TaTiSi (Fmmm)

This crystal was modelled from HfTiSi (Fmmm) by replacing Hf by Ta.

Method
r2SCAN: meta-GGA DFT, gave the structure
HSE06: hybrid DFT, relaxed for itself

Computing times, on virtual CPUs of a shared AMD EPYC server
Method | k-points | One run
r2SCAN | 10×10×10 | 61 s on 1 CPU
r2SCAN+SOC | 10×10×10 | 81 s on 2 CPUs
HSE06 | 8×8×8 | 43 s on 6 CPUs
PBEsol+DMFT (w2dynamics) | 8×8×8 | not given
One run is the wall time to compute the 6-atom cell from scratch, at fixed geometry with those k-points, plus any analysis of its bands, orbitals and charges, which differs between methods. DMFT's k-points and times are for primitive cells, which can have fewer atoms, and one run covers its bands and all the iterations of its loop.

The plasma energy is the unscreened one, from the bands' slopes on the Fermi surface, which was sampled on a fine grid of its own, and not on the k-mesh. It is not the plasmon's energy, which is shifted by transitions between bands. Among metals that have been measured, Drude fits to optical data mostly come within 10% of such values for simple and noble metals. They are up to about 40% lower for transition metals and their compounds, and lower still for strongly correlated ones. The mean over directions is a root mean square. Spin-orbit coupling can matter with Ta: in tests on metals with 5d elements, it lowered the plasma energy by 5% typically and 17% at most. The resistivity is only the part that phonons cause in a perfect, ordered crystal, by the Boltzmann equation with harmonic phonons and no thermal expansion. In tests, half of 74 compounds measured 1.1 to 2 times r2SCAN's value, or 1.2 to 2.1 times PBEsol's, in part from their defects. A quarter measured more, carbides often several times as much, and a few about a third less than was computed. Spin-orbit coupling is left out, and can matter with Ta: in tests with Ta, W, Re, Ir and Pt, leaving it out put the resistivity 4 to 36% low. The mean over directions is the inverse of the mean conductivity, and is near a polycrystal's value. HSE06 tends to make a metal's bands too wide and its moments too large, so a GGA is often nearer to measurement.

Structure
data_TaTiSi
_symmetry_space_group_name_H-M 'Fmmm'
_symmetry_Int_Tables_number 69
_cell_length_a 4.993
_cell_length_b 8.645
_cell_length_c 8.742
_cell_angle_alpha 90
_cell_angle_beta 90
_cell_angle_gamma 90
loop_
_atom_site_label
_atom_site_fract_x
_atom_site_fract_y
_atom_site_fract_z
Si1 0.25 0.25 0.25
Ti1 0 0.3392 0
Ta1 0 0 0.1573

Properties
Method | Formation energy (eV/atom) | Volume per atom (Å³) | Resistivity from phonons at 300 K (mean over directions), in μΩ cm | Drude plasma energy (mean over directions), in eV
r2SCAN | −0.693 | 15.72 | 28.5 | 3.78
HSE06 | −0.736 | 15.65 | n/a | n/a

It has no band gap in r2SCAN, and the states at the Fermi level are mainly Ti d and Ta d. It has none in HSE06 either. Dynamical mean-field theory (PBEsol+DMFT in w2dynamics; U = 3.7 eV and J = 0.57 eV on Ti d) describes the paramagnet at 600 K. Such results depend on U and J. The paramagnet is a Fermi liquid. It has a mass enhancement of 1.1 and no large unscreened d moment.

Stability
At 0 K, r2SCAN finds no imaginary vibration in a supercell of 48 atoms.